Crystal record: Ba2Pt6AlP (R-3m)

The starting structure is a calculated one from the Alexandria database (agm004926510).

Structure relaxed by r2SCAN in our DFT code. Also run on that structure: the hybrid HSE06 (our DFT code). Relaxed separately: PBEsol (our DFT code) and the machine-learned potential MACE-MPA-0.

Computing times, on virtual CPUs of a shared Intel Xeon server
Method | k-points | One run
r2SCAN (our DFT code) | 6×6×6 | 2.1 min on 2 CPUs
r2SCAN (VASP) | 6×6×6 | not given
PBEsol (our DFT code) | 6×6×6 | 93 s on 1 CPU
r2SCAN+SOC (our DFT code) | 6×6×6 | 4.9 min on 2 CPUs
OFR2 (VASP) | 6×6×6 | not given
HSE06 (our DFT code) | 6×6×6 | 4.7 min on 8 CPUs
MACE-MPA-0 | n/a | under 1 s on 1 CPU
One run is the wall time to compute the 10-atom cell from scratch, at fixed geometry with those k-points, plus any analysis of its bands, orbitals and charges, which differs between methods.

The formation energy's elemental references include orthorhombic P. HSE06 tends to make a metal's bands too wide and its moments too large, so a GGA is often nearer to measurement. The density of states is a broadened average over interpolated bands, and can be 20% or more from the value at the Fermi level itself.

The crystal is trigonal (R-3m). Its primitive cell in POSCAR format:
Ba2Pt6AlP
1.0
3.2722 1.8892 5.6837
-3.2722 1.8892 5.6837
0 -3.7784 5.6837
Al P Ba Pt
1 1 2 6
Direct
0 0 0
0.5 0.5 0.5
0.2907 0.2907 0.2907
0.7093 0.7093 0.7093
0.2548 0.8412 0.2548
0.7452 0.1588 0.7452
0.2548 0.2548 0.8412
0.7452 0.7452 0.1588
0.8412 0.2548 0.2548
0.1588 0.7452 0.7452

Formation energy (eV/atom): r2SCAN gives −0.917, PBEsol gives −0.788, MACE-MPA-0 gives −0.812
Volume per atom (Å³): r2SCAN gives 21.08, PBEsol gives 20.65, MACE-MPA-0 gives 21.56
Bulk modulus (GPa): PBEsol gives 123, MACE-MPA-0 gives 102
Density of states at E_F (states/eV per atom): r2SCAN gives 0.37, HSE06 gives 0.28, PBEsol gives 0.44
Shear modulus (GPa): PBEsol gives 33, MACE-MPA-0 gives 32
Debye temperature from elasticity (K): PBEsol gives 203, MACE-MPA-0 gives 202

It has no band gap in r2SCAN, and the states at the Fermi level are mainly Pt d. It has none in HSE06 either.

At 0 K, PBEsol finds no imaginary vibration at the zone centre.